Relaxed structures: Cu2NiAl3

In Cu2NiAl3, a fraction x of the Ni atoms was replaced by Ag. Every composition used one cell of 12 atoms with 2 of these sites, and the atoms and the lattice relaxed.

Cu4NiAgAl6 (I4/mmm), unstable to distortion according to a learned potential, relaxed in PBEsol (VASP):
{"group": "I4/mmm", "cell": {"a": 4.316, "c": 17.058}, "sites": [["Ag", "2a", 0, 0, 0], ["Al", "4d", 0, 0.5, 0.25], ["Al", "8g", 0, 0.5, 0.0863], ["Cu", "4e", 0, 0, 0.1709], ["Cu", "4e", 0, 0, 0.3325], ["Ni", "2b", 0, 0, 0.5]]}

Cu2AgAl3 (P4/mmm), relaxed in r2SCAN (VASP):
{"group": "P4/mmm", "cell": {"a": 2.858, "c": 10.411}, "sites": [["Ag", "1a", 0, 0, 0], ["Al", "1d", 0.5, 0.5, 0.5], ["Al", "2h", 0.5, 0.5, 0.1949], ["Cu", "2g", 0, 0, 0.3465]]}
